Relaxed structures: GaAl3PAs3

One point defect at a time was put into GaAl3PAs3: Al-on-P antisite; As vacancy (site 2 of 3). The perfect cell has 32 atoms. Its lattice was held, and the atoms relaxed.

A neutral Al-on-P antisite in GaAl3PAs3 (R3m), 32-atom cell, spin-polarized, relaxed in PBE (VASP):
{"group": "R3m", "cell": {"a": 8.031, "c": 39.333}, "sites": [["Al", "3a", 0, 0, 0.003], ["Al", "3a", 0, 0, 0.4996], ["Al", "3a", 0, 0, 0.7494], ["Al", "3a", 0, 0, 0.9373], ["Al", "9b", 0.0002, 0.5001, 0.5006], ["Al", "9b", 0.1671, 0.3343, 0.0831], ["Al", "9b", 0.1676, 0.3352, 0.3312], ["As", "3a", 0, 0, 0.1883], ["As", "3a", 0, 0, 0.4373], ["As", "3a", 0, 0, 0.6864], ["As", "9b", 0, 0.5, 0.4374], ["As", "9b", 0.0022, 0.5011, 0.188], ["As", "9b", 0.1693, 0.3386, 0.0202], ["Ga", "3a", 0, 0, 0.2514], ["Ga", "9b", 0.0102, 0.5051, 0.2513], ["P", "9b", 0.1668, 0.3335, 0.2707]]}

A neutral As vacancy (site 2 of 3) in GaAl3PAs3 (R3m), 32-atom cell, spin-polarized, relaxed in PBE (VASP):
{"group": "R3m", "cell": {"a": 8.031, "c": 39.333}, "sites": [["Al", "3a", 0, 0, 0.2497], ["Al", "3a", 0, 0, 0.4993], ["Al", "3a", 0, 0, 0.9914], ["Al", "9b", 0.0004, 0.5002, 0.4985], ["Al", "9b", 0.0021, 0.501, 0.0009], ["Al", "9b", 0.173, 0.346, 0.5852], ["As", "3a", 0, 0, 0.1866], ["As", "3a", 0, 0, 0.6884], ["As", "9b", 0.0003, 0.5002, 0.938], ["As", "9b", 0.0091, 0.5046, 0.6867], ["As", "9b", 0.1683, 0.3366, 0.5213], ["Ga", "3a", 0, 0, 0.7516], ["Ga", "9b", 0.0034, 0.5017, 0.751], ["P", "3a", 0, 0, 0.4371], ["P", "9b", 0.0003, 0.5001, 0.4377]]}
